Relaxed structures: BiSbTe3

Sheets with different numbers of (001) layers were taken from layered BiSbTe3, stacked as in the bulk. Indices refer to the conventional cell of the ordered crystal (Cm). On the hexagonal axes of the simpler crystal in which Sb and Bi aren't told apart, (001) is of the type {0001}. Each sheet stands free in vacuum, and its atoms and in-plane lattice relaxed.

A sheet of BiSbTe3 (Cm), 1 layer, relaxed in PBE+D3(BJ):
20
Lattice="8.5876 -0.0004 0 -4.2917 7.4383 0 0 0 20.5214" pbc="T T F"
Te 1.007 3.138 6.538
Te 5.417 3.154 6.515
Te -1.095 6.748 6.515
Te 3.228 6.815 6.483
Bi 5.368 0.62 8.216
Bi 1.054 0.621 8.293
Sb -1.079 4.343 8.26
Bi 3.211 4.355 8.293
Te 3.237 1.85 10.323
Te 7.479 1.877 10.294
Te -3.206 5.571 10.323
Te 1.042 5.601 10.294
Sb 3.222 6.818 12.233
Bi 1.065 3.105 12.294
Sb 5.354 3.115 12.318
Sb -1.093 6.823 12.318
Te 1.05 0.554 14.001
Te 5.367 0.62 13.974
Te -1.139 4.378 14.027
Te 3.266 4.392 14.001

A sheet of BiSbTe3 (Cm), 2 layers, relaxed in PBE+D3(BJ):
40
Lattice="8.6181 -0.0006 0 -4.3071 7.4647 0 0 0 30.5482" pbc="T T F"
Te 1.008 3.15 6.514
Te 5.436 3.17 6.489
Te -1.103 6.77 6.489
Te 3.241 6.838 6.454
Bi 5.385 0.623 8.171
Sb -1.085 4.359 8.226
Bi 1.056 0.623 8.255
Bi 3.221 4.372 8.255
Te 3.252 1.855 10.288
Te 7.499 1.88 10.256
Te -3.219 5.592 10.287
Te 1.045 5.628 10.256
Bi 1.064 3.118 12.228
Sb 3.233 6.843 12.181
Sb 5.372 3.128 12.269
Sb -1.098 6.846 12.269
Te 1.054 0.572 13.949
Te 5.384 0.623 13.923
Te 3.265 4.399 13.949
Te -1.133 4.387 13.997
Te 7.518 1.813 16.581
Te 3.233 1.865 16.55
Te 1.112 5.645 16.581
Te 5.331 5.631 16.628
Bi 1.077 3.111 18.3
Sb 3.223 6.848 18.329
Bi 5.364 3.108 18.379
Bi -1.086 6.863 18.379
Te 1.036 0.641 20.356
Te 5.402 0.613 20.39
Te -1.064 4.347 20.387
Te 3.196 4.38 20.356
Sb 3.23 1.867 22.295
Sb 7.519 1.871 22.384
Sb 1.063 5.615 22.384
Bi 5.376 5.605 22.365
Te 1.078 3.11 24.024
Te 5.358 3.043 24.054
Te -1.032 6.901 24.054
Te 3.163 6.883 24.081
